Orthorhombic Sc2Cr9IrPt2 from first principles

The starting structure is that of Ca2Ir3Al9 (Cmcm), with Al replaced by Cr, the Ir on one of its sites replaced by Pt, and Ca replaced by Sc.

VASP relaxed the atoms and the lattice in PBE, with PBE PAW potentials (Sc_sv, Cr_pv, Ir, Pt), a 520 eV cutoff, Gaussian smearing of 0.1 eV and 4×4×3 k-points along the computed cell's own vectors. The spins are collinear and spin–orbit coupling is left out, so no moment has an orbital part. An atom's moment is the part within a sphere round it, so the atoms' moments needn't add up to the cell's.

Computing times, on virtual CPUs of a shared Intel Xeon server
Method | k-points | Work | Runs | Total CPU time
PBE (VASP) | 4×4×3 | 1 cell of 28 atoms, relaxed | 5 | 8.8 h
A total includes any relaxation, mostly from another method's geometry, and further runs for band edges, spin states, other properties or references, whose cells and meshes can differ.

The PBE formation energy is against the pure elements, each relaxed by the same method, and has no fitted corrections. In a test on known compounds, such values lay typically 0.05 eV per atom from measured enthalpies, and over 0.18 in one case of ten. It doesn't show whether the crystal is stable against other compounds.

The crystal is orthorhombic (Cmcm). Its 28-atom cell in JSON:
{"lattice_angstrom": [[6.2444, -3.8586, 0.0], [6.2444, 3.8586, 0.0], [0.0, 0.0, 8.3646]], "species": ["Sc", "Sc", "Sc", "Sc", "Cr", "Cr", "Cr", "Cr", "Cr", "Cr", "Cr", "Cr", "Cr", "Cr", "Cr", "Cr", "Cr", "Cr", "Cr", "Cr", "Cr", "Cr", "Ir", "Ir", "Pt", "Pt", "Pt", "Pt"], "fractional": [[0.011, 0.7029, 0.25], [0.989, 0.2971, 0.75], [0.7029, 0.011, 0.75], [0.2971, 0.989, 0.25], [0.9679, 0.351, 0.1064], [0.0321, 0.649, 0.6064], [0.351, 0.9679, 0.8936], [0.649, 0.0321, 0.3936], [0.0321, 0.649, 0.8936], [0.9679, 0.351, 0.3936], [0.649, 0.0321, 0.1064], [0.351, 0.9679, 0.6064], [0.627, 0.5516, 0.25], [0.373, 0.4484, 0.75], [0.5516, 0.627, 0.75], [0.4484, 0.373, 0.25], [0.6401, 0.3599, 0.5343], [0.3599, 0.6401, 0.0343], [0.3599, 0.6401, 0.4657], [0.6401, 0.3599, 0.9657], [0.8287, 0.1713, 0.25], [0.1713, 0.8287, 0.75], [0.0, 0.0, 0.0], [0.0, 0.0, 0.5], [0.2985, 0.2985, 0.0], [0.7015, 0.7015, 0.5], [0.7015, 0.7015, 0.0], [0.2985, 0.2985, 0.5]]}

Spin moments in μB, in the same order of atoms:
PBE: 0.00 0.00 0.00 0.00 0.00 0.00 0.00 0.00 0.00 0.00 0.00 0.00 0.00 0.00 0.00 0.00 0.00 0.00 0.00 0.00 0.00 0.00 0.00 0.00 0.00 0.00 0.00 0.00

Net spin moment of the 28-atom cell: PBE gives 0.00 μB
Formation energy: PBE gives −0.024 eV/atom
Volume: PBE gives 14.40 Å³ per atom

In PBE the state given has no atom with a moment of 0.1 μB or more, and no gap or one of under 0.1 eV. Its spins started with sizes of 3 μB on Cr. The crystal was relaxed from a start with parallel spins. No antiparallel start was tried, and one might keep its moments. The relaxation kept the symmetry of the atoms and their starting spins. Any distortions of under 0.02 Å were then averaged out.